In5Ge (Cmmm)

In5Ge was built from In5Sn (Cmmm) by replacing Sn by Ge.

Our DFT code relaxed the cell in r2SCAN, with our DFT code's soft PAW datasets, plane waves to 500 eV, Gaussian smearing of 0.1 eV. A copy was also relaxed with PBEsol (our DFT code).

Computing times, on virtual CPUs of a shared AMD EPYC server
Method | k-points | One run
r2SCAN (our DFT code) | 8×8×9 | 82 s on 1 CPU
PBEsol (our DFT code) | 8×8×9 | 49 s on 1 CPU
r2SCAN+SOC (our DFT code) | 8×8×9 | 88 s on 2 CPUs
HSE06 (our DFT code) | 7×7×7 | 54 s on 6 CPUs
One run is the wall time to compute the 6-atom cell from scratch, at fixed geometry with those k-points, plus any analysis of its bands, orbitals and charges, which differs between methods.

The plasma energy is the unscreened one, from the bands' slopes on the Fermi surface, which was sampled on a fine grid of its own, and not on the k-mesh. It is not the plasmon's energy, which is shifted by transitions between bands. Among metals that have been measured, Drude fits to optical data mostly come within 10% of such values for simple and noble metals. They are up to about 40% lower for transition metals and their compounds, and lower still for strongly correlated ones. The mean over directions is a root mean square. The product ρλ of resistivity and mean free path follows from the Fermi surface alone, which was sampled on a fine grid of its own, and not on the k-mesh. It assumes one mean free path λ for all electrons, and gives neither ρ nor λ by itself. The smaller it is, the less resistivity a thin film's or wire's surfaces add. As a guide to real films it is rough: among metals that have been measured, fits to resistivity against thickness match it for some, and are larger for most, at times tenfold. The mean over directions is a harmonic one.

The crystal is orthorhombic (Cmmm). Its primitive cell in POSCAR format:
In5Ge
1.0
2.4397 -6.9624 0
2.4397 6.9624 0
0 0 4.4212
In Ge
5 1
Direct
0 0 0
0.6555 0.3445 0
0.3445 0.6555 0
0.833 0.167 0.5
0.167 0.833 0.5
0.5 0.5 0.5

At 0 K, PBEsol finds almost no stiffness against one strain. In r2SCAN it is unstable against its elements.

Property | Method and value
Formation energy (eV/atom) | r2SCAN gives 0.111, PBEsol gives 0.066
Volume per atom (Å³) | r2SCAN gives 25.03, PBEsol gives 24.34
Drude plasma energy (mean over directions), in eV | r2SCAN gives 8.27, PBEsol gives 8.66
Resistivity times mean free path, ρλ (mean over directions), in 10⁻¹⁶ Ω m² | r2SCAN gives 9.12, PBEsol gives 8.30

It has no band gap in r2SCAN, and the states at the Fermi level are mainly In p and In s. It has none in HSE06 either. BEEF-vdW in the program VASP disagrees on the volume per atom, giving 27.25 Å³.